Relaxed structures: SiBr4

Hydrostatic pressure was applied to SiBr4. The atoms and the lattice relaxed at each pressure.

SiBr4 (I-42m), relaxed in HSE06+D3 (VASP):
{"group": "I-42m", "cell": {"a": 5.936, "c": 10.682}, "sites": [["Br", "8i", 0.2126, 0.2126, 0.1187], ["Si", "2a", 0, 0, 0]]}

SiBr4 (I-42m), relaxed in rVV10 (our DFT code):
{"group": "I-42m", "cell": {"a": 5.615, "c": 10.359}, "sites": [["Br", "8i", 0.2281, 0.2281, 0.1253], ["Si", "2a", 0, 0, 0]]}

SiBr4 (I-42m), relaxed in r2SCAN+D3(BJ) (our DFT code):
{"group": "I-42m", "cell": {"a": 5.719, "c": 10.4}, "sites": [["Br", "8i", 0.2209, 0.2209, 0.1226], ["Si", "2a", 0, 0, 0]]}

SiBr4 (I-42m), relaxed in LDA (GPAW):
{"group": "I-42m", "cell": {"a": 5.487, "c": 10.047}, "sites": [["Br", "8i", 0.2294, 0.2294, 0.1275], ["Si", "2a", 0, 0, 0]]}

SiBr4 (I-42m), relaxed in vdW-DF2 (VASP):
{"group": "I-42m", "cell": {"a": 5.791, "c": 10.608}, "sites": [["Br", "8i", 0.2238, 0.2238, 0.1235], ["Si", "2a", 0, 0, 0]]}

SiBr4 (I-42m), relaxed in r2SCAN+rVV10 (VASP):
{"group": "I-42m", "cell": {"a": 5.65, "c": 10.355}, "sites": [["Br", "8i", 0.2236, 0.2236, 0.1233], ["Si", "2a", 0, 0, 0]]}

SiBr4 (I-42m), at 1 GPa, relaxed in HSE06+D3 (VASP):
{"group": "I-42m", "cell": {"a": 5.59, "c": 10.352}, "sites": [["Br", "8i", 0.2249, 0.2249, 0.1226], ["Si", "2a", 0, 0, 0]]}

SiBr4 (I-42m), at 1 GPa, relaxed in rVV10 (our DFT code):
{"group": "I-42m", "cell": {"a": 5.417, "c": 10.266}, "sites": [["Br", "8i", 0.2356, 0.2356, 0.1266], ["Si", "2a", 0, 0, 0]]}

SiBr4 (I-42m), at 1 GPa, relaxed in r2SCAN+D3(BJ) (our DFT code):
{"group": "I-42m", "cell": {"a": 5.456, "c": 10.259}, "sites": [["Br", "8i", 0.2307, 0.2307, 0.1244], ["Si", "2a", 0, 0, 0]]}

SiBr4 (I-42m), at 1 GPa, relaxed in LDA (GPAW):
{"group": "I-42m", "cell": {"a": 5.281, "c": 10.001}, "sites": [["Br", "8i", 0.2376, 0.2376, 0.1283], ["Si", "2a", 0, 0, 0]]}

SiBr4 (I-42m), at 1 GPa, relaxed in vdW-DF2 (VASP):
{"group": "I-42m", "cell": {"a": 5.567, "c": 10.48}, "sites": [["Br", "8i", 0.2319, 0.2319, 0.1251], ["Si", "2a", 0, 0, 0]]}

SiBr4 (I-42m), at 1 GPa, relaxed in r2SCAN+rVV10 (VASP):
{"group": "I-42m", "cell": {"a": 5.42, "c": 10.242}, "sites": [["Br", "8i", 0.2323, 0.2323, 0.1248], ["Si", "2a", 0, 0, 0]]}

SiBr4 (I-42m), at 2 GPa, relaxed in HSE06+D3 (VASP):
{"group": "I-42m", "cell": {"a": 5.41, "c": 10.209}, "sites": [["Br", "8i", 0.2316, 0.2316, 0.1244], ["Si", "2a", 0, 0, 0]]}

SiBr4 (I-42m), at 2 GPa, relaxed in rVV10 (our DFT code):
{"group": "I-42m", "cell": {"a": 5.297, "c": 10.196}, "sites": [["Br", "8i", 0.2402, 0.2402, 0.1275], ["Si", "2a", 0, 0, 0]]}

SiBr4 (I-42m), at 2 GPa, relaxed in r2SCAN+D3(BJ) (our DFT code):
{"group": "I-42m", "cell": {"a": 5.315, "c": 10.166}, "sites": [["Br", "8i", 0.2362, 0.2362, 0.1256], ["Si", "2a", 0, 0, 0]]}

SiBr4 (I-42m), at 2 GPa, relaxed in LDA (GPAW):
{"group": "I-42m", "cell": {"a": 5.163, "c": 9.949}, "sites": [["Br", "8i", 0.2425, 0.2425, 0.1291], ["Si", "2a", 0, 0, 0]]}

SiBr4 (I-42m), at 2 GPa, relaxed in vdW-DF2 (VASP):
{"group": "I-42m", "cell": {"a": 5.43, "c": 10.393}, "sites": [["Br", "8i", 0.237, 0.237, 0.1262], ["Si", "2a", 0, 0, 0]]}

SiBr4 (I-42m), at 2 GPa, relaxed in r2SCAN+rVV10 (VASP):
{"group": "I-42m", "cell": {"a": 5.29, "c": 10.154}, "sites": [["Br", "8i", 0.2373, 0.2373, 0.1259], ["Si", "2a", 0, 0, 0]]}

SiBr4 (I-42m), at 4 GPa, relaxed in HSE06+D3 (VASP):
{"group": "I-42m", "cell": {"a": 5.194, "c": 10.042}, "sites": [["Br", "8i", 0.24, 0.24, 0.1266], ["Si", "2a", 0, 0, 0]]}

SiBr4 (I-42m), at 4 GPa, relaxed in rVV10 (our DFT code):
{"group": "I-42m", "cell": {"a": 5.139, "c": 10.073}, "sites": [["Br", "8i", 0.2464, 0.2464, 0.1289], ["Si", "2a", 0, 0, 0]]}

SiBr4 (I-42m), at 4 GPa, relaxed in r2SCAN+D3(BJ) (our DFT code):
{"group": "I-42m", "cell": {"a": 5.14, "c": 10.026}, "sites": [["Br", "8i", 0.2431, 0.2431, 0.1273], ["Si", "2a", 0, 0, 0]]}

SiBr4 (I-42m), at 4 GPa, relaxed in LDA (GPAW):
{"group": "I-42m", "cell": {"a": 5.011, "c": 9.846}, "sites": [["Br", "8i", 0.2488, 0.2488, 0.1303], ["Si", "2a", 0, 0, 0]]}

SiBr4 (I-42m), at 4 GPa, relaxed in vdW-DF2 (VASP):
{"group": "I-42m", "cell": {"a": 5.254, "c": 10.255}, "sites": [["Br", "8i", 0.2436, 0.2436, 0.1277], ["Si", "2a", 0, 0, 0]]}

SiBr4 (I-42m), at 4 GPa, relaxed in r2SCAN+rVV10 (VASP):
{"group": "I-42m", "cell": {"a": 5.127, "c": 10.019}, "sites": [["Br", "8i", 0.2438, 0.2438, 0.1275], ["Si", "2a", 0, 0, 0]]}
